Relaxed structures: LiSr2NTe

In LiSr2NTe, every Te atom was replaced by S or Se. Each began in the structure of LiSr2NTe, and the atoms and the lattice relaxed within its symmetry.

LiSr2NTe (P4/mmm), relaxed in LDA (GPAW):
{"group": "P4/mmm", "cell": {"a": 5.165, "c": 4.189}, "sites": [["Li", "1a", 0, 0, 0], ["N", "1b", 0, 0, 0.5], ["Sr", "2e", 0, 0.5, 0.5], ["Te", "1c", 0.5, 0.5, 0]]}

LiSr2NTe (P4/mmm), relaxed in r2SCAN-L (VASP):
{"group": "P4/mmm", "cell": {"a": 5.273, "c": 4.251}, "sites": [["Li", "1a", 0, 0, 0], ["N", "1b", 0, 0, 0.5], ["Sr", "2e", 0, 0.5, 0.5], ["Te", "1c", 0.5, 0.5, 0]]}

LiSr2NTe (P4/mmm), relaxed in TPSS (VASP):
{"group": "P4/mmm", "cell": {"a": 5.285, "c": 4.287}, "sites": [["Li", "1a", 0, 0, 0], ["N", "1b", 0, 0, 0.5], ["Sr", "2e", 0, 0.5, 0.5], ["Te", "1c", 0.5, 0.5, 0]]}

LiSr2NTe (P4/mmm), relaxed in PBEsol+D3 (SIESTA):
{"group": "P4/mmm", "cell": {"a": 5.189, "c": 4.224}, "sites": [["Li", "1a", 0, 0, 0], ["N", "1b", 0, 0, 0.5], ["Sr", "2e", 0, 0.5, 0.5], ["Te", "1c", 0.5, 0.5, 0]]}

LiSr2NS (P4/mmm), relaxed in PBEsol (Quantum ESPRESSO):
{"group": "P4/mmm", "cell": {"a": 5.071, "c": 3.91}, "sites": [["Li", "1a", 0, 0, 0], ["N", "1b", 0, 0, 0.5], ["S", "1c", 0.5, 0.5, 0], ["Sr", "2e", 0, 0.5, 0.5]]}

LiSr2NS (P4/mmm), relaxed in LDA (GPAW):
{"group": "P4/mmm", "cell": {"a": 5.029, "c": 3.872}, "sites": [["Li", "1a", 0, 0, 0], ["N", "1b", 0, 0, 0.5], ["S", "1c", 0.5, 0.5, 0], ["Sr", "2e", 0, 0.5, 0.5]]}

LiSr2NS (P4/mmm), relaxed in r2SCAN-L (VASP):
{"group": "P4/mmm", "cell": {"a": 5.122, "c": 3.917}, "sites": [["Li", "1a", 0, 0, 0], ["N", "1b", 0, 0, 0.5], ["S", "1c", 0.5, 0.5, 0], ["Sr", "2e", 0, 0.5, 0.5]]}

LiSr2NS (P4/mmm), relaxed in TPSS (VASP):
{"group": "P4/mmm", "cell": {"a": 5.139, "c": 3.953}, "sites": [["Li", "1a", 0, 0, 0], ["N", "1b", 0, 0, 0.5], ["S", "1c", 0.5, 0.5, 0], ["Sr", "2e", 0, 0.5, 0.5]]}

LiSr2NS (P4/mmm), relaxed in PBEsol+D3 (SIESTA):
{"group": "P4/mmm", "cell": {"a": 5.052, "c": 3.891}, "sites": [["Li", "1a", 0, 0, 0], ["N", "1b", 0, 0, 0.5], ["S", "1c", 0.5, 0.5, 0], ["Sr", "2e", 0, 0.5, 0.5]]}

LiSr2NSe (P4/mmm), relaxed in PBEsol (Quantum ESPRESSO):
{"group": "P4/mmm", "cell": {"a": 5.124, "c": 4.01}, "sites": [["Li", "1a", 0, 0, 0], ["N", "1b", 0, 0, 0.5], ["Se", "1c", 0.5, 0.5, 0], ["Sr", "2e", 0, 0.5, 0.5]]}

LiSr2NSe (P4/mmm), relaxed in LDA (GPAW):
{"group": "P4/mmm", "cell": {"a": 5.081, "c": 3.971}, "sites": [["Li", "1a", 0, 0, 0], ["N", "1b", 0, 0, 0.5], ["Se", "1c", 0.5, 0.5, 0], ["Sr", "2e", 0, 0.5, 0.5]]}

LiSr2NSe (P4/mmm), relaxed in r2SCAN-L (VASP):
{"group": "P4/mmm", "cell": {"a": 5.177, "c": 4.017}, "sites": [["Li", "1a", 0, 0, 0], ["N", "1b", 0, 0, 0.5], ["Se", "1c", 0.5, 0.5, 0], ["Sr", "2e", 0, 0.5, 0.5]]}

LiSr2NSe (P4/mmm), relaxed in TPSS (VASP):
{"group": "P4/mmm", "cell": {"a": 5.194, "c": 4.059}, "sites": [["Li", "1a", 0, 0, 0], ["N", "1b", 0, 0, 0.5], ["Se", "1c", 0.5, 0.5, 0], ["Sr", "2e", 0, 0.5, 0.5]]}

LiSr2NSe (P4/mmm), relaxed in PBEsol+D3 (SIESTA):
{"group": "P4/mmm", "cell": {"a": 5.104, "c": 3.994}, "sites": [["Li", "1a", 0, 0, 0], ["N", "1b", 0, 0, 0.5], ["Se", "1c", 0.5, 0.5, 0], ["Sr", "2e", 0, 0.5, 0.5]]}

LiSr2NSe (P4/mmm), held on the lattice of LiSr2NTe, relaxed in r2SCAN (VASP):
{"group": "P4/mmm", "cell": {"a": 5.282, "c": 4.28}, "sites": [["Li", "1a", 0, 0, 0], ["N", "1b", 0, 0, 0.5], ["Se", "1c", 0.5, 0.5, 0], ["Sr", "2e", 0, 0.5, 0.5]]}

LiSr2NSe (P4/mmm), held on the lattice of LiSr2NTe, relaxed in PBEsol (Quantum ESPRESSO):
{"group": "P4/mmm", "cell": {"a": 5.213, "c": 4.238}, "sites": [["Li", "1a", 0, 0, 0], ["N", "1b", 0, 0, 0.5], ["Se", "1c", 0.5, 0.5, 0], ["Sr", "2e", 0, 0.5, 0.5]]}

LiSr2NSe (P4/mmm), held on the lattice of LiSr2NTe, relaxed in LDA (GPAW):
{"group": "P4/mmm", "cell": {"a": 5.165, "c": 4.189}, "sites": [["Li", "1a", 0, 0, 0], ["N", "1b", 0, 0, 0.5], ["Se", "1c", 0.5, 0.5, 0], ["Sr", "2e", 0, 0.5, 0.5]]}

LiSr2NSe (P4/mmm), held on the lattice of LiSr2NTe, relaxed in r2SCAN-L (VASP):
{"group": "P4/mmm", "cell": {"a": 5.273, "c": 4.249}, "sites": [["Li", "1a", 0, 0, 0], ["N", "1b", 0, 0, 0.5], ["Se", "1c", 0.5, 0.5, 0], ["Sr", "2e", 0, 0.5, 0.5]]}

LiSr2NSe (P4/mmm), held on the lattice of LiSr2NTe, relaxed in TPSS (VASP):
{"group": "P4/mmm", "cell": {"a": 5.285, "c": 4.287}, "sites": [["Li", "1a", 0, 0, 0], ["N", "1b", 0, 0, 0.5], ["Se", "1c", 0.5, 0.5, 0], ["Sr", "2e", 0, 0.5, 0.5]]}

LiSr2NSe (P4/mmm), held on the lattice of LiSr2NTe, relaxed in PBEsol+D3 (SIESTA):
{"group": "P4/mmm", "cell": {"a": 5.189, "c": 4.224}, "sites": [["Li", "1a", 0, 0, 0], ["N", "1b", 0, 0, 0.5], ["Se", "1c", 0.5, 0.5, 0], ["Sr", "2e", 0, 0.5, 0.5]]}
